Relaxed structures: BaAgSn

Films of BaAgSn with (100) faces were cut to different thicknesses. Each has the bulk's composition, and bare surfaces. Indices refer to the conventional cell of the ordered crystal (P4/nmm). The in-plane lattice was held at the bulk's, and all atoms relaxed.

BaAgSn (P4/nmm), relaxed in PBEsol (Quantum ESPRESSO):
{"group": "P4/nmm", "origin": 2, "cell": {"a": 4.865, "c": 7.685}, "sites": [["Ag", "2a", 0.25, 0.75, 0], ["Ba", "2c", 0.25, 0.25, 0.6814], ["Sn", "2c", 0.25, 0.25, 0.1923]]}

BaAgSn (P4/nmm), relaxed in PBEsol+SOC (our DFT code):
{"group": "P4/nmm", "origin": 2, "cell": {"a": 4.859, "c": 7.679}, "sites": [["Ag", "2a", 0.25, 0.75, 0], ["Ba", "2c", 0.25, 0.25, 0.682], ["Sn", "2c", 0.25, 0.25, 0.1925]]}

BaAgSn (P4/nmm), relaxed in r2SCAN+SOC (our DFT code):
{"group": "P4/nmm", "origin": 2, "cell": {"a": 4.947, "c": 7.781}, "sites": [["Ag", "2a", 0.25, 0.75, 0], ["Ba", "2c", 0.25, 0.25, 0.6854], ["Sn", "2c", 0.25, 0.25, 0.1927]]}

The (100) surface of BaAgSn (P4/nmm), 4.9 Å film, relaxed in r2SCAN (our DFT code):
6
Lattice="4.9475 0 0 0 7.7865 0 0 0 15.43" pbc="T T F"
Ba 0 5.302 6.388
Ag 2.474 0.275 6.524
Sn 0 1.507 6.714
Sn 2.474 6.279 8.716
Ag 0 7.511 8.906
Ba 2.474 2.485 9.042

The (100) surface of BaAgSn (P4/nmm), 4.9 Å film, relaxed in PBEsol (Quantum ESPRESSO):
6
Lattice="4.8644 0 0 0 7.686 0 0 0 15.43" pbc="T T F"
Ba 0 5.233 6.401
Ag 2.432 0.234 6.523
Sn 0 1.49 6.707
Sn 2.432 6.196 8.723
Ag 0 7.452 8.907
Ba 2.432 2.453 9.029

The (100) surface of BaAgSn (P4/nmm), 4.9 Å film, relaxed in PBEsol+SOC (our DFT code):
6
Lattice="4.8592 0 0 0 7.6777 0 0 0 15.43" pbc="T T F"
Ba 0 5.234 6.408
Ag 2.43 0.237 6.529
Sn 0 1.491 6.707
Sn 2.43 6.187 8.723
Ag 0 7.441 8.901
Ba 2.43 2.444 9.022

The (100) surface of BaAgSn (P4/nmm), 4.9 Å film, relaxed in r2SCAN+SOC (our DFT code):
6
Lattice="4.9466 0 0 0 7.781 0 0 0 15.43" pbc="T T F"
Ba 0 5.301 6.388
Ag 2.473 0.277 6.525
Sn 0 1.508 6.715
Sn 2.473 6.273 8.715
Ag 0 7.504 8.905
Ba 2.473 2.48 9.042

The (100) surface of BaAgSn (P4/nmm), 7.3 Å film, relaxed in r2SCAN (our DFT code):
9
Lattice="4.9475 0 0 0 7.7865 0 0 0 17.86" pbc="T T F"
Ba 0 5.414 6.356
Sn 0 1.423 6.524
Ag 2.474 0.119 6.715
Ba 2.474 2.536 8.93
Sn 2.474 6.063 8.93
Ag 0 7.655 8.93
Ag 2.474 0.119 11.145
Sn 0 1.423 11.336
Ba 0 5.414 11.504

The (100) surface of BaAgSn (P4/nmm), 7.3 Å film, relaxed in PBEsol (Quantum ESPRESSO):
9
Lattice="4.8644 0 0 0 7.686 0 0 0 17.86" pbc="T T F"
Ba 0 5.333 6.37
Sn 0 1.427 6.548
Ag 2.432 0.095 6.731
Ba 2.432 2.507 8.93
Sn 2.432 5.997 8.93
Ag 0 7.564 8.93
Ag 2.432 0.095 11.129
Sn 0 1.427 11.312
Ba 0 5.333 11.49

The (100) surface of BaAgSn (P4/nmm), 7.3 Å film, relaxed in PBEsol+SOC (our DFT code):
9
Lattice="4.8592 0 0 0 7.6777 0 0 0 17.86" pbc="T T F"
Ba 0 5.334 6.38
Sn 0 1.429 6.548
Ag 2.43 0.093 6.747
Ba 2.43 2.496 8.93
Sn 2.43 5.98 8.93
Ag 0 7.556 8.93
Ag 2.43 0.093 11.113
Sn 0 1.429 11.312
Ba 0 5.334 11.48

The (100) surface of BaAgSn (P4/nmm), 7.3 Å film, relaxed in r2SCAN+SOC (our DFT code):
9
Lattice="4.9466 0 0 0 7.781 0 0 0 17.86" pbc="T T F"
Ba 0 5.412 6.358
Sn 0 1.426 6.518
Ag 2.473 0.115 6.721
Ba 2.473 2.531 8.93
Sn 2.473 6.055 8.93
Ag 0 7.655 8.93
Ag 2.473 0.115 11.139
Sn 0 1.426 11.342
Ba 0 5.412 11.502

The (100) surface of BaAgSn (P4/nmm), 9.7 Å film, relaxed in r2SCAN (our DFT code):
12
Lattice="4.9475 0 0 0 7.7865 0 0 0 20.29" pbc="T T F"
Ba 0 5.474 6.335
Ag 2.474 0.176 6.468
Sn 0 1.334 6.486
Sn 2.474 6.25 8.737
Ba 2.474 2.511 8.838
Ag 0 7.746 9.122
Ag 2.474 0.041 11.168
Ba 0 5.276 11.452
Sn 0 1.537 11.553
Sn 2.474 6.452 13.804
Ag 0 7.61 13.822
Ba 2.474 2.313 13.955

The (100) surface of BaAgSn (P4/nmm), 9.7 Å film, relaxed in PBEsol (Quantum ESPRESSO):
12
Lattice="4.8644 0 0 0 7.686 0 0 0 20.29" pbc="T T F"
Ba 0 5.401 6.38
Ag 2.432 0.162 6.528
Sn 0 1.357 6.541
Sn 2.432 6.172 8.777
Ba 2.432 2.502 8.869
Ag 0 7.66 9.12
Ag 2.432 0.026 11.17
Ba 0 5.184 11.421
Sn 0 1.514 11.513
Sn 2.432 6.329 13.749
Ag 0 7.524 13.762
Ba 2.432 2.285 13.91

The (100) surface of BaAgSn (P4/nmm), 9.7 Å film, relaxed in PBEsol+SOC (our DFT code):
12
Lattice="4.8592 0 0 0 7.6777 0 0 0 20.29" pbc="T T F"
Ba 0 5.402 6.397
Sn 0 1.362 6.546
Ag 2.43 0.162 6.555
Sn 2.43 6.154 8.791
Ba 2.43 2.495 8.871
Ag 0 7.648 9.119
Ag 2.43 0.029 11.171
Ba 0 5.183 11.419
Sn 0 1.523 11.499
Sn 2.43 6.316 13.744
Ag 0 7.516 13.735
Ba 2.43 2.275 13.893

The (100) surface of BaAgSn (P4/nmm), 9.7 Å film, relaxed in r2SCAN+SOC (our DFT code):
12
Lattice="4.9466 0 0 0 7.781 0 0 0 20.29" pbc="T T F"
Ba 0 5.472 6.338
Ag 2.473 0.177 6.475
Sn 0 1.339 6.487
Sn 2.473 6.242 8.742
Ba 2.473 2.509 8.841
Ag 0 7.741 9.122
Ag 2.473 0.04 11.168
Ba 0 5.272 11.449
Sn 0 1.539 11.548
Sn 2.473 6.442 13.803
Ag 0 7.604 13.815
Ba 2.473 2.309 13.952

The (100) surface of BaAgSn (P4/nmm), 12.2 Å film, relaxed in r2SCAN (our DFT code):
15
Lattice="4.9475 0 0 0 7.7865 0 0 0 22.72" pbc="T T F"
Ba 0 5.43 6.338
Ag 2.474 0.125 6.49
Sn 0 1.302 6.45
Sn 2.474 6.242 8.79
Ba 2.474 2.47 8.862
Ag 0 7.752 9.052
Sn 0 1.595 11.36
Ba 0 5.307 11.36
Ag 2.474 7.766 11.36
Ag 0 7.752 13.668
Ba 2.474 2.47 13.858
Sn 2.474 6.242 13.93
Ag 2.474 0.125 16.23
Sn 0 1.302 16.27
Ba 0 5.43 16.382

The (100) surface of BaAgSn (P4/nmm), 12.2 Å film, relaxed in PBEsol (Quantum ESPRESSO):
15
Lattice="4.8644 0 0 0 7.686 0 0 0 22.72" pbc="T T F"
Ba 0 5.361 6.395
Sn 0 1.341 6.529
Ag 2.432 0.114 6.585
Ba 2.432 2.463 8.911
Sn 2.432 6.154 8.858
Ag 0 7.645 9.051
Sn 0 1.529 11.36
Ba 0 5.199 11.36
Ag 2.432 7.64 11.36
Ag 0 7.645 13.669
Ba 2.432 2.463 13.809
Sn 2.432 6.154 13.862
Ag 2.432 0.114 16.135
Sn 0 1.341 16.191
Ba 0 5.361 16.325

The (100) surface of BaAgSn (P4/nmm), 12.2 Å film, relaxed in PBEsol+SOC (our DFT code):
15
Lattice="4.8592 0 0 0 7.6777 0 0 0 22.72" pbc="T T F"
Ba 0 5.362 6.41
Sn 0 1.34 6.537
Ag 2.43 0.117 6.599
Ba 2.43 2.456 8.916
Sn 2.43 6.143 8.863
Ag 0 7.633 9.058
Sn 0 1.531 11.36
Ba 0 5.194 11.36
Ag 2.43 7.63 11.36
Ag 0 7.633 13.662
Ba 2.43 2.456 13.804
Sn 2.43 6.143 13.857
Ag 2.43 0.117 16.121
Sn 0 1.34 16.183
Ba 0 5.362 16.31

The (100) surface of BaAgSn (P4/nmm), 12.2 Å film, relaxed in r2SCAN+SOC (our DFT code):
15
Lattice="4.9466 0 0 0 7.781 0 0 0 22.72" pbc="T T F"
Ba 0 5.428 6.341
Sn 0 1.304 6.448
Ag 2.473 0.128 6.494
Sn 2.473 6.236 8.792
Ba 2.473 2.468 8.863
Ag 0 7.745 9.052
Sn 0 1.593 11.36
Ba 0 5.302 11.36
Ag 2.473 7.759 11.36
Ag 0 7.745 13.668
Ba 2.473 2.468 13.857
Sn 2.473 6.236 13.928
Ag 2.473 0.128 16.226
Sn 0 1.304 16.272
Ba 0 5.428 16.379
